Relaxed structures: InGa3Al4P8

In InGa3Al4P8, every P atom was replaced by As or Sb. Each began in the structure of InGa3Al4P8, and the atoms and the lattice relaxed within its symmetry.

InGa3Al4As8 (R3m), held on the lattice of InGa3Al4P8, relaxed in r2SCAN:
{"group": "R3m", "cell": {"a": 3.903, "c": 76.608}, "sites": [["Al", "3a", 0, 0, 0.2486], ["Al", "3a", 0, 0, 0.3769], ["Al", "3a", 0, 0, 0.4998], ["Al", "3a", 0, 0, 0.6229], ["As", "3a", 0, 0, 0.0338], ["As", "3a", 0, 0, 0.1566], ["As", "3a", 0, 0, 0.2796], ["As", "3a", 0, 0, 0.4079], ["As", "3a", 0, 0, 0.5308], ["As", "3a", 0, 0, 0.6536], ["As", "3a", 0, 0, 0.7822], ["As", "3a", 0, 0, 0.9052], ["Ga", "3a", 0, 0, 0.1256], ["Ga", "3a", 0, 0, 0.7514], ["Ga", "3a", 0, 0, 0.8743], ["In", "3a", 0, 0, 0.0007]]}
